Computed properties of Sr2CaMgPb2 (Pmc21)

Sr2CaMgPb2 was modelled from SrCaPb (Pnma) by making a 1 + 1 superlattice of Ca and Mg (010) planes.

r2SCAN: meta-GGA DFT (VASP), gave the structure
PBEsol: plane-wave DFT (VASP), relaxed for itself
SevenNet-0: machine-learned potential, relaxed for itself
mBJ: DFT with a model potential (VASP), at the r2SCAN geometry

Computing times, on virtual CPUs of a shared Intel Xeon server
Method | k-points | One run
r2SCAN (VASP) | 5×3×3 | not given
r2SCAN (GPAW) | 5×3×3 | 30 min on 8 CPUs
PBEsol (VASP) | 5×3×3 | not given
mBJ (VASP) | 5×3×3 | not given
HLE17 (VASP) | 5×3×3 | not given
HSE06 (VASP) | 3×2×2 | not given
SevenNet-0 | n/a | under 1 s on 1 CPU
One run is the wall time to compute the 12-atom cell from scratch, at fixed geometry with those k-points, plus any analysis of its bands, orbitals and charges, which differs between methods.

Spin-orbit coupling is left out of the properties listed below, though the crystal holds Pb.

The crystal is orthorhombic (Pmc21). Its primitive cell in extended XYZ format, in Å:
12
Lattice="0 0 -5.0345 0 -8.3906 0 -9.4063 0 0" pbc="T T T"
Mg -8.796 -3.02 -3.776
Mg -5.314 -7.216 -3.776
Ca -0.639 -5.402 -1.259
Ca -4.064 -1.207 -1.259
Sr -3.065 -4.063 -3.776
Sr -6.497 -4.355 -1.259
Sr -7.613 -0.159 -1.259
Sr -1.638 -8.258 -3.776
Pb -5.841 -1.915 -3.776
Pb -3.744 -6.416 -1.259
Pb -0.959 -2.221 -1.259
Pb -8.269 -6.111 -3.776

Property | r2SCAN | PBEsol | SevenNet-0 | mBJ
Band gap (eV) | 0.26 | 0.00 | n/a | 0.37
Formation energy (eV/atom) | −0.682 | −0.562 | −0.523 | n/a
Volume per atom (Å³) | 33.11 | 32.21 | 34.05 | n/a
Bulk modulus (GPa) | n/a | n/a | 31 | n/a

The r2SCAN gap is so narrow that the bands may be crossed or inverted.

At 0 K, SevenNet-0 finds no imaginary vibration in a supercell of 48 atoms.